Computed properties of WRuRhPt (Pmmm)

WRuRhPt was built from MoRuRhPt (Pmmm) by replacing Mo by W.

We optimised the atoms and lattice with plane-wave r2SCAN, keeping the symmetry. For comparison we relaxed it with the hybrid HSE06.

Computing times, on virtual CPUs of a shared AMD EPYC server
Method | k-points | One run
r2SCAN | 11×11×10 | 75 s on 1 CPU
r2SCAN+SOC | 11×11×10 | 83 s on 2 CPUs
HSEsol | 9×9×8 | 52 s on 4 CPUs
HSE06 | 9×9×8 | 51 s on 4 CPUs
One run is the wall time to compute the 4-atom cell from scratch, at fixed geometry with those k-points, plus any analysis of its bands, orbitals and charges, which differs between methods.

The plasma energy is the unscreened one, from the bands' slopes on the Fermi surface, which was sampled on a fine grid of its own, and not on the k-mesh. It is not the plasmon's energy, which is shifted by transitions between bands. Among metals that have been measured, Drude fits to optical data mostly come within 10% of such values for simple and noble metals. They are up to about 40% lower for transition metals and their compounds, and lower still for strongly correlated ones. The mean over directions is a root mean square. Spin-orbit coupling can matter with Pt and W: in tests on metals with 5d elements, it lowered the plasma energy by 5% typically and 17% at most. The resistivity is only the part that phonons cause in a perfect, ordered crystal, by the Boltzmann equation with harmonic phonons and no thermal expansion. In tests, half of 74 compounds measured 1.1 to 2 times r2SCAN's value, or 1.2 to 2.1 times PBEsol's, in part from their defects. A quarter measured more, carbides often several times as much, and a few about a third less than was computed. Spin-orbit coupling is left out, and can matter with Pt or W: in tests with Ta, W, Re, Ir and Pt, leaving it out put the resistivity 4 to 36% low. The mean over directions is the inverse of the mean conductivity, and is near a polycrystal's value. HSE06 tends to make a metal's bands too wide and its moments too large, so a GGA is often nearer to measurement.

The crystal is orthorhombic (Pmmm). Its primitive cell in JSON:
{"lattice_angstrom": [[3.7782, 0.0, 0.0], [0.0, 3.8483, 0.0], [0.0, 0.0, 3.9631]], "species": ["W", "Ru", "Rh", "Pt"], "fractional": [[0.0, 0.0, 0.0], [0.5, 0.5, 0.0], [0.5, 0.0, 0.5], [0.0, 0.5, 0.5]]}

Formation energy (eV/atom): r2SCAN gives −0.190, HSE06 gives −0.245
Volume per atom (Å³): r2SCAN gives 14.41, HSE06 gives 14.20
Resistivity from phonons at 300 K (mean over directions), in μΩ cm: r2SCAN gives 23.9
Drude plasma energy (mean over directions), in eV: r2SCAN gives 5.38

It has no band gap in r2SCAN, and the states at the Fermi level are mainly W d, Ru d and Rh d. It has none in HSEsol or HSE06 either.

At 0 K, r2SCAN finds no imaginary vibration in a supercell of 192 atoms.